Relaxed structures: TiMoN2

A uniaxial stress strained TiMoN2 along [1-100]. Positive strain is tensile. The atoms and the rest of the lattice relaxed, so that the only stress is the imposed one.

TiMoN2 (P-6), -0.5% uniaxial strain along [1-100], relaxed in PBEsol (VASP):
{"group": "Pm", "cell": {"a": 5.043, "b": 5.533, "c": 5.043, "beta": 119.65}, "sites": [["Mo", "1b", 0.3333, 0.5, 0.6669], ["Mo", "2c", 0.0005, 0.2473, 0.0005], ["N", "2c", 0.3886, 0.2487, 0.3885], ["N", "2c", 0.6109, 0.2488, 0.9998], ["N", "2c", 0.9997, 0.2487, 0.6109], ["Ti", "1a", 0.3333, 0, 0.6669], ["Ti", "1a", 0.667, 0, 0.3332], ["Ti", "1b", 0.6669, 0.5, 0.3335]]}

TiMoN2 (P-6), -1% uniaxial strain along [1-100], relaxed in PBEsol (VASP):
{"group": "Pm", "cell": {"a": 5.027, "b": 5.537, "c": 5.027, "beta": 119.3}, "sites": [["Mo", "1b", 0.3333, 0.5, 0.6672], ["Mo", "2c", 0.001, 0.2473, 0.001], ["N", "2c", 0.3886, 0.2487, 0.3885], ["N", "2c", 0.6104, 0.2488, 0.9995], ["N", "2c", 0.9994, 0.2486, 0.6104], ["Ti", "1a", 0.3333, 0, 0.6672], ["Ti", "1a", 0.6673, 0, 0.333], ["Ti", "1b", 0.6672, 0.5, 0.3336]]}

TiMoN2 (P-6), -1.5% uniaxial strain along [1-100], relaxed in PBEsol (VASP):
{"group": "Pm", "cell": {"a": 5.01, "b": 5.541, "c": 5.01, "beta": 118.95}, "sites": [["Mo", "1b", 0.3332, 0.5, 0.6674], ["Mo", "2c", 0.0016, 0.2473, 0.0016], ["N", "2c", 0.3887, 0.2487, 0.3885], ["N", "2c", 0.6099, 0.2488, 0.9993], ["N", "2c", 0.9991, 0.2486, 0.6099], ["Ti", "1a", 0.3333, 0, 0.6675], ["Ti", "1a", 0.6676, 0, 0.3329], ["Ti", "1b", 0.6674, 0.5, 0.3337]]}

TiMoN2 (P-6), -1.5% uniaxial strain along [1-100], other dimensions held, relaxed in PBEsol (VASP):
{"group": "Pm", "cell": {"a": 5.003, "b": 5.53, "c": 5.003, "beta": 119.25}, "sites": [["Mo", "1b", 0.6672, 0.5, 0.3333], ["Mo", "2c", 0.0012, 0.2474, 0.0011], ["N", "2c", 0.3892, 0.2487, 0.3894], ["N", "2c", 0.6095, 0.2486, 0.9992], ["N", "2c", 0.9996, 0.2487, 0.6097], ["Ti", "1a", 0.333, 0, 0.6673], ["Ti", "1a", 0.6672, 0, 0.3333], ["Ti", "1b", 0.3336, 0.5, 0.6673]]}
